Relaxed structures from a DFT study of interstitial K in BN (P63/mmc)

They can include metastable forms and reference structures, such as a clean host or a free molecule. Learned potentials proposed many of the starting structures, and made any amorphous part.

A periodic cell (B48KN48, charge +1), relaxed in r2SCAN+rVV10:
97
Lattice="3.7508 -6.4965 6.5286 -7.5016 0 6.5286 -5.001 -8.662 0" pbc="T T T"
B -1.251 -5.052 1.728
N -3.745 -3.611 1.715
N -2.502 -5.777 1.813
B -3.748 -5.052 1.824
N -1.247 -3.607 1.811
B -2.498 -2.89 1.817
B -2.495 -7.216 1.919
N -5.002 -5.776 1.935
B 0.002 -2.893 1.913
N -2.497 -1.441 1.917
B -3.727 -9.397 2.176
N -6.265 -7.934 2.187
N -3.742 -7.937 2.164
B -5.001 -7.195 2.202
N 0.002 -1.456 2.178
B -1.271 -0.734 2.21
N 1.253 -5.052 4.628
B -4.997 -1.445 4.646
N 0.006 -7.218 4.749
B -3.749 -12.273 4.81
N -2.496 -11.555 4.809
N -8.762 -9.382 4.834
B -8.757 -7.938 4.822
B -0.001 -5.775 4.763
B -6.253 -3.607 4.753
N -5.004 -2.882 4.776
B -2.494 -10.111 4.943
N -1.244 -9.385 4.899
B -1.244 -7.94 4.902
B -7.508 -5.769 4.91
N -1.243 -5.055 4.921
N -6.257 -5.043 4.92
B -3.754 -3.606 4.919
N -4.993 -11.557 4.983
B -7.51 -10.106 4.973
B -5 -10.112 5.049
N -3.745 -9.389 5.045
B -6.261 -7.937 5.049
N -7.515 -7.214 4.979
N -2.493 -7.218 5.001
B -5.005 -5.767 4.998
B -2.497 -5.773 4.978
N -3.751 -5.049 4.979
B -1.249 -3.611 4.968
N -2.502 -2.887 4.971
N -6.257 -9.385 5.055
B -3.747 -7.94 5.054
N -5.004 -7.215 5.056
K 3.679 -6.519 6.527
N -6.258 -7.938 8.04
N -3.745 -7.941 7.996
B -5.003 -7.217 7.994
B -2.489 -7.218 8.011
N -5.006 -5.767 8.006
N -2.494 -5.771 8.006
B -3.75 -5.044 8.006
N -6.249 -12.27 8.093
B -4.997 -11.55 8.143
B -7.502 -11.545 8.086
N -7.508 -10.102 8.123
N -5 -10.108 8.074
N -2.494 -10.113 8.134
B -6.254 -9.383 8.068
B -3.746 -9.389 8.055
N -1.235 -7.941 8.09
B -7.508 -7.216 8.133
N -7.507 -5.771 8.143
B -1.241 -5.051 8.097
B -6.257 -5.045 8.105
N -3.757 -3.599 8.071
B -1.243 -9.386 8.15
N 0.009 -5.774 8.249
N -6.256 -3.601 8.242
B -5.002 -2.884 8.237
N -3.748 -12.274 8.291
B -2.499 -11.548 8.303
B -8.752 -9.381 8.267
N -8.758 -7.938 8.275
B 0.005 -7.218 8.261
B -3.756 -13.71 8.438
N -10.005 -10.103 8.406
B -3.749 -7.962 10.839
N -5.012 -7.22 10.848
B -7.481 -14.422 10.885
N -8.753 -13.701 10.888
N -2.489 -7.221 10.897
B -5.024 -5.757 10.852
B -8.753 -12.264 11.148
N -3.75 -9.38 11.11
B -6.259 -7.941 11.098
N -6.255 -13.715 11.17
B -5.004 -10.105 11.217
N -6.25 -9.378 11.219
B -6.253 -12.267 11.253
N -7.503 -11.549 11.251
N -5.005 -11.544 11.343
B -7.501 -10.103 11.316

A periodic cell (B48KN48, charge -1), relaxed in r2SCAN+rVV10:
97
Lattice="3.7508 -6.4965 6.5286 -7.5016 0 6.5286 -5.001 -8.662 0" pbc="T T T"
B -1.256 -5.06 1.709
N -3.746 -3.604 1.711
N -2.507 -5.786 1.79
B -3.753 -5.042 1.823
N -1.25 -3.62 1.79
B -2.497 -2.885 1.789
B -2.507 -7.225 1.877
N -5.002 -5.755 1.939
B -0.002 -2.885 1.854
N -2.495 -1.443 1.904
N -3.743 -7.95 2.145
B -5.003 -7.183 2.127
B -6.27 -9.387 2.207
B -3.731 -9.399 2.158
N -6.262 -7.941 2.183
N 0.002 -1.472 2.172
N 1.257 -5.042 4.664
B -6.256 -3.63 4.723
B -5.009 -1.449 4.672
N -2.495 -11.541 4.839
N -8.765 -9.385 4.843
B -8.761 -7.943 4.816
N 0.01 -7.206 4.778
B 0.006 -5.763 4.795
N -5.009 -2.886 4.767
B -3.744 -12.267 4.857
N -1.242 -9.371 4.921
B -1.241 -7.928 4.92
B -7.509 -5.785 4.901
N -6.258 -5.062 4.899
N -1.243 -5.048 4.935
B -3.76 -3.607 4.895
N -4.993 -11.555 5.03
B -7.514 -10.106 4.988
B -2.493 -10.103 4.97
B -6.261 -7.947 5.029
N -7.515 -7.226 4.966
N -5.006 -7.223 5.045
N -2.495 -7.212 5.001
B -5.008 -5.779 4.97
B -2.499 -5.767 4.969
N -3.753 -5.05 4.951
B -1.248 -3.604 4.982
N -2.505 -2.886 4.972
B -4.999 -10.109 5.091
N -6.259 -9.394 5.087
N -3.746 -9.386 5.09
B -3.749 -7.939 5.052
K 3.665 -6.496 6.524
N -6.256 -7.945 8.043
N -3.746 -7.933 8.008
B -5.002 -7.216 7.998
B -2.49 -7.209 8.031
N -5.005 -5.768 7.955
N -2.491 -5.763 7.978
B -3.751 -5.048 7.963
N -3.757 -3.602 8.022
N -6.245 -12.271 8.094
B -7.502 -11.553 8.074
N -7.507 -10.11 8.113
N -4.996 -10.106 8.104
B -6.251 -9.389 8.08
B -3.742 -9.376 8.087
N -1.236 -7.93 8.102
B -7.509 -7.228 8.118
N -7.509 -5.785 8.119
B -6.259 -5.052 8.071
B -1.236 -5.051 8.084
B -4.99 -11.549 8.17
N -2.493 -10.094 8.161
B -8.757 -9.394 8.239
B -1.243 -9.372 8.16
N 0.014 -5.772 8.239
N -6.258 -3.614 8.2
B -5.007 -2.89 8.185
N -3.742 -12.269 8.305
B -2.495 -11.525 8.34
N -8.761 -7.951 8.251
B 0.008 -7.214 8.263
B -3.742 -13.706 8.409
N -10.008 -10.114 8.364
B -7.484 -14.431 10.883
N -8.752 -13.684 10.881
B -3.751 -7.974 10.926
N -5.011 -7.209 10.867
N -2.491 -7.214 10.912
B -5.021 -5.759 10.858
N -3.749 -9.402 11.115
B -6.245 -7.933 11.148
N -6.257 -13.713 11.178
B -8.75 -12.27 11.196
B -4.997 -10.116 11.223
N -6.243 -9.372 11.247
B -6.254 -12.27 11.275
N -5.005 -11.552 11.346
N -7.501 -11.537 11.268
B -7.495 -10.096 11.336

A periodic cell (B48KN48, charge -1, net moment 2 μB), relaxed in r2SCAN+rVV10 with forces of up to 0.11 eV/Å left:
97
Lattice="3.7508 -6.4965 6.5286 -7.5016 0 6.5286 -5.001 -8.662 0" pbc="T T T"
B -1.252 -5.055 1.711
N -3.752 -3.61 1.712
N -2.501 -5.779 1.803
B -3.754 -5.048 1.815
N -1.249 -3.612 1.786
B -2.504 -2.889 1.795
B -2.504 -7.221 1.89
N -5.003 -5.763 1.932
B 0 -2.885 1.865
N -2.507 -1.449 1.899
B -3.73 -9.398 2.156
N -6.261 -7.937 2.178
N -3.735 -7.939 2.163
B -5.005 -7.19 2.166
N 0.006 -1.464 2.158
B -1.276 -0.734 2.161
B -5.001 -1.441 4.644
N 1.248 -5.048 4.674
B -6.254 -3.617 4.746
N -2.499 -11.551 4.837
N -8.761 -9.382 4.822
B -8.753 -7.934 4.808
N 0.002 -7.214 4.787
B 0.001 -5.77 4.808
N -5.005 -2.882 4.764
B -3.751 -12.274 4.852
N -1.25 -9.382 4.92
B -1.244 -7.936 4.929
B -7.504 -5.776 4.903
N -6.254 -5.052 4.91
N -1.248 -5.053 4.945
B -3.758 -3.606 4.899
N -4.998 -11.557 5.015
B -7.511 -10.104 4.959
B -2.499 -10.11 4.968
B -6.259 -7.94 5.034
N -7.509 -7.218 4.965
N -2.496 -7.218 5.028
B -5.005 -5.774 4.987
B -2.501 -5.774 4.986
N -3.753 -5.049 4.966
B -1.251 -3.609 4.978
N -2.505 -2.887 4.961
B -5.003 -10.111 5.07
N -6.258 -9.389 5.066
N -3.749 -9.389 5.093
B -3.75 -7.941 5.073
N -5.004 -7.219 5.064
K 3.714 -6.485 6.52
N -6.256 -7.939 8.018
N -3.748 -7.938 7.991
B -5.001 -7.216 7.978
B -2.494 -7.216 8.026
N -5.003 -5.768 7.953
N -2.493 -5.768 7.995
B -3.749 -5.047 7.985
N -3.754 -3.6 8.037
N -6.247 -12.27 8.101
B -7.5 -11.548 8.076
N -7.504 -10.104 8.103
N -4.999 -10.108 8.09
B -6.251 -9.383 8.065
B -3.746 -9.383 8.071
N -1.243 -7.938 8.1
B -7.507 -7.22 8.112
N -7.503 -5.775 8.122
B -1.241 -5.053 8.107
B -6.253 -5.047 8.076
B -4.994 -11.551 8.163
N -2.498 -10.104 8.15
B -8.753 -9.386 8.231
B -1.248 -9.38 8.158
N -8.755 -7.943 8.247
N -6.254 -3.605 8.204
B -5.001 -2.884 8.192
N -3.747 -12.274 8.304
B -2.499 -11.538 8.318
B 0 -7.223 8.262
N 0.009 -5.775 8.251
B -3.752 -13.715 8.43
N -10 -10.109 8.362
B -7.477 -14.421 10.912
N -8.757 -13.692 10.889
B -3.747 -7.965 10.893
N -5.019 -7.219 10.871
N -2.492 -7.22 10.899
B -5.022 -5.758 10.871
N -3.749 -9.393 11.126
B -6.249 -7.936 11.147
N -6.245 -13.708 11.171
B -8.751 -12.272 11.183
B -4.998 -10.109 11.237
N -6.251 -9.379 11.242
B -6.247 -12.268 11.265
N -7.503 -11.545 11.267
N -5 -11.546 11.347
B -7.5 -10.102 11.335

A periodic cell (B48KN48, charge -3), relaxed in r2SCAN+rVV10 with forces of up to 0.11 eV/Å left:
97
Lattice="3.7508 -6.4965 6.5286 -7.5016 0 6.5286 -5.001 -8.662 0" pbc="T T T"
B -1.253 -5.054 1.7
N -3.757 -3.609 1.716
N -2.5 -5.778 1.793
B -3.758 -5.045 1.821
N -1.25 -3.613 1.773
B -2.51 -2.887 1.793
B -0.001 -2.876 1.827
B -2.512 -7.225 1.855
N -5.003 -5.761 1.941
N -2.509 -1.452 1.909
B -3.73 -9.4 2.178
N -6.256 -7.941 2.182
N -3.729 -7.942 2.165
B -5.008 -7.191 2.159
N 0.01 -1.468 2.161
B -1.277 -0.734 2.159
B -5.004 -1.439 4.644
N 1.249 -5.049 4.703
B -6.252 -3.623 4.715
N -5.005 -2.883 4.746
N -8.763 -9.379 4.808
B -8.747 -7.93 4.78
N -0.002 -7.215 4.817
B 0.004 -5.77 4.84
B -3.752 -12.277 4.887
N -2.503 -11.548 4.866
B -7.513 -10.101 4.95
N -1.253 -9.381 4.945
N -7.505 -7.219 4.941
B -7.498 -5.778 4.89
N -6.25 -5.055 4.893
B -3.759 -3.607 4.875
N -5 -11.558 5.048
B -2.504 -10.11 4.997
B -6.256 -7.943 5.011
B -1.246 -7.934 4.959
B -5.005 -5.778 4.98
B -2.503 -5.773 5.003
N -1.248 -5.052 4.972
N -3.753 -5.049 4.958
B -1.254 -3.608 4.992
N -2.506 -2.885 4.953
B -5.006 -10.111 5.103
N -6.259 -9.392 5.07
B -3.755 -7.942 5.106
N -5.005 -7.222 5.064
N -2.5 -7.215 5.065
N -3.753 -9.389 5.156
K 3.716 -6.487 6.522
B -4.998 -7.214 7.943
N -5 -5.767 7.891
B -6.249 -9.384 8.047
N -6.252 -7.942 7.98
N -3.748 -7.935 7.991
N -2.493 -5.766 7.995
B -6.249 -5.046 8.048
B -3.746 -5.048 7.956
N -3.752 -3.6 8.007
N -6.247 -12.272 8.111
B -7.498 -11.55 8.065
N -7.503 -10.106 8.078
N -4.999 -10.108 8.098
B -3.747 -9.379 8.077
N -1.248 -7.937 8.124
B -7.505 -7.223 8.081
B -2.498 -7.214 8.051
N -7.5 -5.776 8.097
B -1.24 -5.057 8.118
B -4.993 -11.55 8.188
N -2.501 -10.102 8.166
B -8.755 -9.387 8.199
B -1.254 -9.378 8.17
N -8.751 -7.943 8.215
N -6.25 -3.607 8.178
B -5 -2.88 8.159
N -3.746 -12.273 8.32
B -2.5 -11.533 8.346
N -10.002 -10.107 8.333
B -0.006 -7.226 8.29
N 0.01 -5.777 8.265
B -3.748 -13.716 8.427
B -5.021 -5.756 10.85
B -7.476 -14.421 10.916
N -8.762 -13.688 10.887
B -3.744 -7.965 10.896
N -5.024 -7.215 10.866
N -2.496 -7.215 10.893
N -3.748 -9.394 11.116
N -6.243 -13.704 11.161
B -8.751 -12.281 11.223
B -4.993 -10.111 11.23
B -6.239 -7.933 11.181
B -6.242 -12.268 11.267
N -7.502 -11.544 11.282
N -4.994 -11.547 11.34
B -7.498 -10.103 11.345
N -6.252 -9.38 11.251

A periodic cell (B48KN48, charge -2, net moment 1 μB), relaxed in r2SCAN+rVV10 with forces of up to 0.11 eV/Å left:
97
Lattice="3.7508 -6.4965 6.5286 -7.5016 0 6.5286 -5.001 -8.662 0" pbc="T T T"
B -1.254 -5.055 1.709
N -3.751 -3.606 1.715
N -2.504 -5.778 1.797
B -3.757 -5.042 1.826
N -1.249 -3.615 1.783
B -2.502 -2.886 1.788
B 0.001 -2.881 1.84
B -2.51 -7.221 1.869
N -5.003 -5.759 1.945
N -2.501 -1.448 1.902
B -5.005 -7.188 2.145
B -3.732 -9.396 2.165
N -6.26 -7.938 2.183
N -3.735 -7.942 2.157
N 0.008 -1.471 2.164
B -1.27 -0.73 2.178
N 1.251 -5.047 4.688
B -6.254 -3.625 4.717
B -5.007 -1.444 4.656
N -8.764 -9.38 4.826
B -8.753 -7.933 4.799
N 0.002 -7.212 4.797
B 0.005 -5.768 4.82
N -5.005 -2.884 4.756
B -3.751 -12.276 4.874
N -2.502 -11.546 4.851
N -1.248 -9.378 4.929
B -1.244 -7.933 4.936
B -7.501 -5.779 4.897
N -6.252 -5.056 4.898
B -3.758 -3.607 4.886
N -4.998 -11.557 5.039
B -7.515 -10.102 4.967
B -2.5 -10.108 4.98
B -6.258 -7.943 5.02
N -7.508 -7.219 4.956
N -2.498 -7.215 5.029
B -5.006 -5.778 4.979
B -2.501 -5.771 4.985
N -1.246 -5.051 4.953
N -3.752 -5.049 4.957
B -1.252 -3.607 4.987
N -2.505 -2.884 4.964
B -5.006 -10.11 5.095
N -6.261 -9.39 5.079
N -3.751 -9.391 5.12
B -3.751 -7.943 5.074
N -5.003 -7.222 5.055
K 3.701 -6.492 6.526
N -5 -5.768 7.923
N -6.256 -7.943 8.015
N -3.748 -7.935 7.998
B -5.001 -7.215 7.974
B -2.493 -7.215 8.04
N -2.491 -5.769 7.984
B -3.746 -5.049 7.961
N -3.755 -3.602 8.015
N -6.247 -12.273 8.101
B -7.501 -11.552 8.07
N -7.507 -10.108 8.097
N -5 -10.108 8.099
B -6.252 -9.387 8.065
B -3.747 -9.378 8.078
N -1.242 -7.936 8.109
B -7.508 -7.224 8.103
N -7.504 -5.779 8.112
B -6.252 -5.051 8.063
B -1.238 -5.055 8.102
B -4.994 -11.55 8.178
N -2.5 -10.098 8.162
B -8.757 -9.389 8.22
B -1.249 -9.377 8.163
N -8.757 -7.946 8.235
N 0.012 -5.776 8.249
N -6.251 -3.613 8.19
B -5.002 -2.883 8.171
N -3.746 -12.27 8.312
B -2.498 -11.529 8.346
N -10.005 -10.11 8.347
B 0.002 -7.222 8.273
B -3.747 -13.71 8.417
B -7.48 -14.422 10.902
N -8.759 -13.686 10.886
B -3.747 -7.966 10.91
N -5.018 -7.215 10.868
N -2.493 -7.215 10.896
B -5.02 -5.758 10.855
N -3.748 -9.395 11.112
N -6.248 -13.707 11.172
B -8.752 -12.277 11.209
B -4.995 -10.113 11.224
N -6.248 -9.378 11.245
B -6.241 -7.935 11.166
B -6.247 -12.268 11.273
N -7.502 -11.543 11.273
N -4.998 -11.548 11.343
B -7.497 -10.102 11.337

A periodic cell (B48KN48, net moment 1 μB), relaxed in r2SCAN+rVV10 with forces of up to 0.11 eV/Å left:
97
Lattice="3.7508 -6.4965 6.5286 -7.5016 0 6.5286 -5.001 -8.662 0" pbc="T T T"
B -1.253 -5.058 1.72
N -3.746 -3.608 1.71
N -2.504 -5.781 1.805
B -3.754 -5.047 1.815
N -1.248 -3.615 1.802
B -2.498 -2.888 1.8
B -2.497 -7.221 1.905
N -5.003 -5.764 1.923
B 0 -2.889 1.889
N -2.501 -1.445 1.9
B -3.728 -9.397 2.159
N -6.267 -7.937 2.17
N -3.737 -7.943 2.161
B -5.005 -7.19 2.155
N 0.003 -1.463 2.172
B -1.274 -0.727 2.184
N 1.253 -5.048 4.648
B -5 -1.445 4.657
B -3.748 -12.27 4.832
N -2.496 -11.551 4.822
N -8.761 -9.383 4.839
B -8.757 -7.939 4.824
N 0.003 -7.212 4.765
B 0 -5.769 4.783
B -6.257 -3.617 4.753
N -5.007 -2.883 4.776
N -1.246 -9.38 4.906
B -1.246 -7.936 4.911
B -7.507 -5.777 4.908
N -6.257 -5.052 4.914
N -1.245 -5.051 4.928
B -3.758 -3.606 4.908
N -4.993 -11.557 5.003
B -7.51 -10.106 4.976
B -2.494 -10.109 4.954
B -6.259 -7.941 5.044
N -7.513 -7.22 4.978
N -2.495 -7.215 5.003
B -5.008 -5.774 4.981
B -2.5 -5.771 4.973
N -3.754 -5.05 4.964
B -1.249 -3.608 4.973
N -2.504 -2.887 4.97
B -5.001 -10.111 5.064
N -6.257 -9.389 5.072
N -3.746 -9.39 5.06
B -3.748 -7.941 5.054
N -5.003 -7.22 5.059
K 3.71 -6.494 6.526
N -6.257 -7.941 8.042
N -3.746 -7.936 7.994
B -5.003 -7.217 7.996
B -2.49 -7.215 8.014
N -5.005 -5.769 7.99
N -2.495 -5.768 7.988
B -3.751 -5.045 7.991
N -3.758 -3.6 8.05
N -6.248 -12.27 8.092
B -7.503 -11.549 8.081
N -7.506 -10.106 8.119
N -4.999 -10.108 8.089
N -2.495 -10.103 8.143
B -6.252 -9.385 8.075
B -3.746 -9.382 8.074
N -1.238 -7.938 8.087
B -7.508 -7.221 8.13
N -7.505 -5.776 8.137
B -1.242 -5.051 8.09
B -6.257 -5.047 8.092
B -4.993 -11.551 8.152
B -1.244 -9.381 8.152
B 0.005 -7.218 8.248
N 0.008 -5.774 8.236
N -6.257 -3.605 8.225
B -5.005 -2.887 8.214
N -3.745 -12.273 8.289
B -2.496 -11.538 8.306
B -8.752 -9.387 8.255
N -8.757 -7.945 8.267
B -3.753 -13.711 8.417
N -10.005 -10.109 8.39
B -7.479 -14.428 10.896
N -8.755 -13.692 10.885
B -3.746 -7.966 10.896
N -5.016 -7.215 10.867
N -2.486 -7.218 10.909
B -5.024 -5.76 10.876
N -3.751 -9.391 11.129
B -6.257 -7.935 11.125
N -6.252 -13.713 11.176
B -8.752 -12.266 11.165
B -4.999 -10.111 11.233
N -6.248 -9.374 11.235
B -6.252 -12.269 11.263
N -7.503 -11.543 11.255
N -5.004 -11.549 11.347
B -7.499 -10.099 11.326

A periodic cell (B48KN48, net moment 1 μB), relaxed in r2SCAN+rVV10 with forces of up to 0.14 eV/Å left:
97
Lattice="3.7508 -6.4965 6.5286 -7.5016 0 6.5286 -5.001 -8.662 0" pbc="T T T"
N 0.01 -1.442 1.424
B -3.736 -9.383 1.478
N -3.744 -7.939 1.525
B -1.24 -5.056 1.546
N -1.245 -3.612 1.488
B -2.497 -2.889 1.545
N -2.495 -1.442 1.547
B -1.244 -0.717 1.509
N -6.248 -7.935 1.61
B -4.995 -7.218 1.616
B -2.49 -7.224 1.578
N -2.492 -5.78 1.58
B -3.744 -5.057 1.641
N -3.75 -3.614 1.636
N -4.997 -5.775 1.724
B -5.035 -10.08 4.211
N -0.033 -2.887 4.216
B -3.781 -12.275 4.433
N -3.772 -9.356 4.428
N -6.275 -9.365 4.541
B -1.273 -3.602 4.5
N -2.532 -11.531 4.587
B -2.523 -10.078 4.579
N 1.223 -5.042 4.646
B -7.525 -10.085 4.69
B -3.778 -7.925 4.668
B -0.029 -5.765 4.712
N -1.276 -5.04 4.657
N -2.523 -2.87 4.655
N -1.285 -9.37 4.814
B -6.277 -7.932 4.775
B -1.282 -7.924 4.822
N -5.029 -7.201 4.772
N -2.529 -7.202 4.772
B -2.527 -5.758 4.769
N -3.775 -5.033 4.848
B -3.77 -3.588 4.835
N -8.768 -9.37 4.883
N -0.033 -7.201 4.87
B -5.025 -5.76 4.901
B -5.021 -1.425 4.947
B -8.773 -7.927 4.962
N -7.52 -7.21 4.973
N -6.273 -5.038 5.03
B -6.272 -3.591 5.034
N -5.019 -2.868 4.956
B -7.523 -5.766 5.058
N -8.779 -5.041 5.119
K -4.728 -10.788 6.526
N -6.232 -3.614 8.017
B -7.489 -2.891 7.99
N -9.981 -10.107 8.059
N -7.489 -5.78 8.118
B -6.236 -5.058 8.103
B -4.98 -2.889 8.079
B -8.734 -9.387 8.2
N -8.737 -7.944 8.174
B -7.485 -7.221 8.231
B 0.007 -7.222 8.203
N -4.985 -5.775 8.201
B -3.732 -5.055 8.22
N -3.729 -3.61 8.192
B -3.738 -13.713 8.345
B -1.246 -9.393 8.306
N -1.244 -7.95 8.269
B -2.491 -7.222 8.335
N -2.484 -5.778 8.282
N 0.013 -5.779 8.312
B -7.488 -11.556 8.391
N -7.489 -10.109 8.407
N -6.238 -7.938 8.41
B -4.99 -7.209 8.376
B -1.235 -5.053 8.375
B -2.485 -11.563 8.482
N -2.498 -10.112 8.507
N -3.743 -7.938 8.476
N -6.237 -12.274 8.552
N -3.738 -12.283 8.611
B -6.244 -9.375 8.587
B -3.745 -9.37 8.67
B -4.997 -11.561 8.847
N -5.002 -10.092 8.875
N -8.782 -13.694 11.405
B -8.789 -12.252 11.351
B -5.032 -5.758 11.36
B -7.528 -14.416 11.492
N -6.275 -13.698 11.545
N -7.542 -11.534 11.505
B -7.536 -10.089 11.484
B -6.285 -7.92 11.498
B -3.778 -7.919 11.545
N -5.032 -7.198 11.49
N -2.524 -7.198 11.511
B -6.285 -12.255 11.583
B -5.033 -10.088 11.618
N -6.288 -9.364 11.584
N -3.776 -9.365 11.601

A periodic cell (B48KN48, net moment 1 μB), relaxed in r2SCAN+rVV10 with forces of up to 0.19 eV/Å left:
97
Lattice="3.7508 -6.4965 6.5286 -7.5016 0 6.5286 -5.001 -8.662 0" pbc="T T T"
N -3.768 -7.966 1.034
B -5.004 -7.255 1.341
N 0 -1.482 1.304
N -2.505 -5.802 1.379
N -6.251 -7.982 1.47
N -4.997 -5.822 1.536
B -3.75 -5.087 1.531
B -1.251 -5.091 1.495
B -1.25 -0.766 1.464
N -1.247 -3.648 1.562
B -2.495 -2.929 1.633
N -2.495 -1.483 1.631
N -3.746 -3.651 1.688
K -2.991 -8.705 3.283
N -8.726 -9.378 4.78
B -8.728 -7.933 4.796
B -6.231 -3.611 4.833
N -4.98 -2.888 4.798
B -4.978 -1.443 4.751
B -7.477 -10.101 4.901
N -7.474 -7.216 4.874
B -7.478 -5.771 4.866
N -6.225 -5.055 4.893
B -3.733 -3.612 4.901
N -2.481 -2.882 4.921
B -4.979 -5.78 5.035
N -3.731 -5.051 5.036
N 1.261 -5.052 4.974
B -1.239 -3.611 5.021
B -3.744 -12.276 5.095
N -4.989 -11.551 5.122
B 0.011 -10.099 5.087
N -6.229 -9.379 5.068
B -6.231 -7.935 5.051
N 0.014 -7.217 5.131
B 0.01 -5.771 5.054
N -1.239 -5.054 5.065
N -2.49 -11.555 5.173
B -4.988 -10.111 5.24
N -4.982 -7.218 5.221
B -2.487 -5.783 5.157
N -1.237 -9.384 5.338
B -2.494 -10.134 5.426
B -1.223 -7.929 5.36
N -2.486 -7.21 5.428
N -3.753 -9.397 5.552
B -3.755 -7.935 5.553
B -11.274 -9.428 7.526
N -10.002 -10.163 7.644
B -8.74 -9.437 7.743
B -10.01 -7.231 7.698
N -8.756 -7.986 7.77
B -5.005 -2.925 7.926
N -7.512 -10.151 8.016
B -7.512 -7.265 8.018
N -6.255 -3.655 8
B -7.501 -2.924 7.984
B -7.511 -11.596 8.114
N -7.509 -5.824 8.067
B -6.258 -5.094 8.118
N -3.761 -3.651 8.093
B -3.75 -13.761 8.163
N -6.261 -12.315 8.226
N -3.752 -12.318 8.229
B -2.497 -11.603 8.221
B -6.263 -9.43 8.173
N -6.269 -7.987 8.187
B 0.003 -7.262 8.245
N -5.013 -5.819 8.239
N -0.001 -5.818 8.232
B -3.762 -5.091 8.222
B -5.008 -11.597 8.255
N -5.015 -10.153 8.295
N -2.502 -10.159 8.321
B -3.759 -9.432 8.348
B -1.249 -9.433 8.301
N -1.249 -7.987 8.319
B -5.016 -7.262 8.291
B -2.504 -7.262 8.346
N -2.511 -5.817 8.301
B -1.258 -5.098 8.258
N -3.762 -7.984 8.369
B -7.489 -14.425 11.29
N -8.744 -13.702 11.346
N -6.233 -13.703 11.293
B -3.737 -7.937 11.328
N -2.483 -7.212 11.264
B -6.239 -12.259 11.371
N -4.983 -11.545 11.378
B -4.987 -10.101 11.408
N -3.736 -9.381 11.354
N -4.991 -7.215 11.391
B -4.991 -5.769 11.406
B -8.742 -12.265 11.5
N -7.493 -11.537 11.477
N -6.242 -9.38 11.508
B -6.238 -7.936 11.522
